Relaxed structures: CaO2

In CaO2, every O atom was replaced by S or Se. Each began in the structure of CaO2, and the atoms and the lattice relaxed within its symmetry.

CaO2 (C2/c), relaxed in HSE06 (VASP):
{"group": "C2/c", "cell": {"a": 7.118, "b": 3.574, "c": 6.697, "beta": 118.59}, "sites": [["Ca", "4e", 0, 0.1593, 0.75], ["O", "8f", 0.1669, 0.3429, 0.518]]}

CaO2 (C2/c), relaxed in PBEsol (GPAW):
{"group": "C2/c", "cell": {"a": 7.028, "b": 3.551, "c": 6.656, "beta": 118.58}, "sites": [["Ca", "4e", 0, 0.1572, 0.75], ["O", "8f", 0.1663, 0.3446, 0.5196]]}

CaS2 (C2/c), relaxed in PBEsol (GPAW):
{"group": "C2/c", "cell": {"a": 8.65, "b": 4.305, "c": 7.906, "beta": 118.93}, "sites": [["Ca", "4e", 0, 0.1302, 0.75], ["S", "8f", 0.158, 0.3743, 0.5285]]}

CaSe2 (C2/c), relaxed in HSE06 (VASP):
{"group": "C2/c", "cell": {"a": 9.445, "b": 4.545, "c": 8.465, "beta": 120.56}, "sites": [["Ca", "4e", 0, 0.1279, 0.75], ["Se", "8f", 0.1565, 0.3805, 0.5322]]}
